BaAl5 (P6/mmm)

BaAl5 was built from BaGa5 (P6/mmm) by replacing Ga by Al.

PBEsol: plane-wave DFT, gave the structure
HSE06: hybrid DFT, relaxed for itself

Computing times, on virtual CPUs of a shared AMD EPYC server
Method | k-points | One run
PBEsol | 10×10×5 | 9.8 s on 1 CPU
r2SCAN | 10×10×5 | 24 s on 1 CPU
HSE06 | 8×8×4 | 32 s on 2 CPUs
One run is the wall time to compute the 6-atom cell from scratch, at fixed geometry with those k-points, plus any analysis of its bands, orbitals and charges, which differs between methods.

PBEsol: This metal's shear constants change too much with the k-mesh or smearing to give. The plasma energy is the unscreened one, from the bands' slopes on the Fermi surface, which was sampled on a fine grid of its own, and not on the k-mesh. It is not the plasmon's energy, which is shifted by transitions between bands. Among metals that have been measured, Drude fits to optical data mostly come within 10% of such values for simple and noble metals. They are up to about 40% lower for transition metals and their compounds, and lower still for strongly correlated ones. The mean over directions is a root mean square, and can be far from the value in any one direction: here the values in the basal plane and along c differ by a factor of up to 2.0. The resistivity is only the part that phonons cause in a perfect, ordered crystal, by the Boltzmann equation with harmonic phonons and no thermal expansion. In tests, half of 74 compounds measured 1.1 to 2 times r2SCAN's value, or 1.2 to 2.1 times PBEsol's, in part from their defects. A quarter measured more, carbides often several times as much, and a few about a third less than was computed. The mean over directions is the inverse of the mean conductivity, and is near a polycrystal's value. HSE06 tends to make a metal's bands too wide and its moments too large, so a GGA is often nearer to measurement.

The crystal is hexagonal, P6/mmm (No. 191), with a = 4.564 Å, c = 7.409 Å. Its sites are Al 1b (0, 0, 1/2), 4h (1/3, 2/3, 0.313); Ba 1a (0, 0, 0).

At 0 K, PBEsol finds no imaginary vibration in a supercell of 108 atoms, though HSE06 finds it unstable against strain.

Formation energy (eV/atom): PBEsol gives −0.136, HSE06 gives −0.147
Volume per atom (Å³): PBEsol gives 22.27, HSE06 gives 23.04
Resistivity from phonons at 300 K (mean over directions), in μΩ cm: PBEsol gives 21.9
Drude plasma energy (mean over directions), in eV: PBEsol gives 5.86

It has no band gap in PBEsol, and the states at the Fermi level are mainly Al p. It has none in HSE06 either.